Relaxed structures: ZrPtZn2

Films of ZrPtZn2 with (110) faces were cut to different thicknesses. Each has the bulk's composition, and bare surfaces. The in-plane lattice was held at the bulk's, and all atoms relaxed.

ZrPtZn2 (F-43m), relaxed in r2SCAN+SOC:
{"group": "F-43m", "cell": {"a": 6.365}, "sites": [["Pt", "4c", 0.25, 0.25, 0.25], ["Zn", "4b", 0, 0, 0.5], ["Zn", "4d", 0.25, 0.25, 0.75], ["Zr", "4a", 0, 0, 0]]}

The (110) surface of ZrPtZn2 (F-43m), 4.5 Å film, relaxed in r2SCAN:
8
Lattice="6.3682 0 0 0 4.503 0 0 0 15.2375" pbc="T T F"
Zn 1.302 0 6.016
Zr 3.291 2.251 6.547
Pt 4.984 0 6.601
Zn 6.344 2.251 6.683
Zn 3.16 0 8.554
Pt 1.799 2.251 8.637
Zr 0.107 0 8.691
Zn 4.486 2.251 9.222

The (110) surface of ZrPtZn2 (F-43m), 4.5 Å film, relaxed in PBEsol:
8
Lattice="6.3285 0 0 0 4.4749 0 0 0 15.2375" pbc="T T F"
Zn 1.32 0 6.065
Pt 4.941 0 6.602
Zr 3.276 2.237 6.557
Zn 6.285 2.237 6.711
Zn 3.121 0 8.527
Pt 1.776 2.237 8.635
Zr 0.111 0 8.681
Zn 4.484 2.237 9.172

The (110) surface of ZrPtZn2 (F-43m), 4.5 Å film, relaxed in r2SCAN+SOC:
8
Lattice="6.365 0 0 0 4.5007 0 0 0 15.2375" pbc="T T F"
Zn 1.288 0 6.019
Zr 3.304 2.25 6.533
Pt 4.989 0 6.618
Zn 6.331 2.25 6.703
Zn 3.149 0 8.535
Pt 1.807 2.25 8.619
Zr 0.122 0 8.704
Zn 4.47 2.25 9.219

The (110) surface of ZrPtZn2 (F-43m), 6.7 Å film, relaxed in r2SCAN:
12
Lattice="6.3682 0 0 0 4.503 0 0 0 17.475" pbc="T T F"
Zn 1.242 0 5.986
Zr 3.172 2.251 6.474
Zn 6.362 2.251 6.628
Pt 4.88 0 6.699
Zr 0.245 0 8.737
Zn 3.23 0 8.737
Pt 1.852 2.251 8.737
Zn 4.754 2.251 8.737
Pt 4.88 0 10.776
Zn 6.362 2.251 10.847
Zr 3.172 2.251 11.001
Zn 1.242 0 11.489

The (110) surface of ZrPtZn2 (F-43m), 6.7 Å film, relaxed in PBEsol:
12
Lattice="6.3285 0 0 0 4.4749 0 0 0 17.475" pbc="T T F"
Zn 1.259 0 6.038
Zr 3.161 2.237 6.494
Zn 6.319 2.237 6.641
Pt 4.841 0 6.703
Zr 0.232 0 8.737
Zn 3.197 0 8.737
Pt 1.823 2.237 8.737
Zn 4.723 2.237 8.737
Pt 4.841 0 10.772
Zn 6.319 2.237 10.834
Zr 3.161 2.237 10.981
Zn 1.259 0 11.437

The (110) surface of ZrPtZn2 (F-43m), 6.7 Å film, relaxed in r2SCAN+SOC:
12
Lattice="6.365 0 0 0 4.5007 0 0 0 17.475" pbc="T T F"
Zn 1.221 0 5.972
Zr 3.178 2.25 6.476
Zn 6.359 2.25 6.623
Pt 4.881 0 6.697
Zr 0.25 0 8.737
Zn 3.233 0 8.737
Pt 1.852 2.25 8.737
Zn 4.758 2.25 8.737
Pt 4.881 0 10.778
Zn 6.359 2.25 10.852
Zr 3.178 2.25 10.999
Zn 1.221 0 11.503

The (110) surface of ZrPtZn2 (F-43m), 8.9 Å film, relaxed in r2SCAN:
16
Lattice="6.3682 0 0 0 4.503 0 0 0 19.7125" pbc="T T F"
Zn 1.069 0 5.804
Zr 3.047 2.251 6.546
Zn 6.337 2.251 6.55
Pt 4.749 0 6.617
Zr 0.271 0 8.558
Zn 4.815 2.251 8.735
Zn 3.3 0 8.813
Pt 1.885 2.251 8.888
Pt 5.069 0 10.825
Zn 0.116 2.251 10.899
Zn 1.631 0 10.977
Zr 3.455 2.251 11.154
Pt 1.565 2.251 13.096
Zn 3.153 0 13.163
Zr 6.232 0 13.166
Zn 4.253 2.251 13.908

The (110) surface of ZrPtZn2 (F-43m), 8.9 Å film, relaxed in PBEsol:
16
Lattice="6.3285 0 0 0 4.4749 0 0 0 19.7125" pbc="T T F"
Zn 1.143 0 5.879
Pt 4.729 0 6.62
Zr 3.055 2.237 6.574
Zn 6.292 2.237 6.593
Zr 0.233 0 8.572
Zn 3.252 0 8.786
Zn 4.776 2.237 8.766
Pt 1.833 2.237 8.886
Pt 4.997 0 10.827
Zn 1.612 0 10.946
Zn 0.088 2.237 10.926
Zr 3.398 2.237 11.14
Zn 3.127 0 13.12
Zr 6.219 0 13.139
Pt 1.565 2.237 13.092
Zn 4.308 2.237 13.833

The (110) surface of ZrPtZn2 (F-43m), 8.9 Å film, relaxed in r2SCAN+SOC:
16
Lattice="6.365 0 0 0 4.5007 0 0 0 19.7125" pbc="T T F"
Zn 1.06 0 5.793
Zr 3.045 2.25 6.548
Zn 6.324 2.25 6.538
Pt 4.752 0 6.623
Zr 0.276 0 8.556
Zn 4.815 2.25 8.735
Zn 3.301 0 8.812
Pt 1.886 2.25 8.891
Pt 5.069 0 10.821
Zn 0.118 2.25 10.901
Zn 1.632 0 10.977
Zr 3.459 2.25 11.157
Pt 1.57 2.25 13.09
Zn 3.141 0 13.175
Zr 6.228 0 13.164
Zn 4.243 2.25 13.919
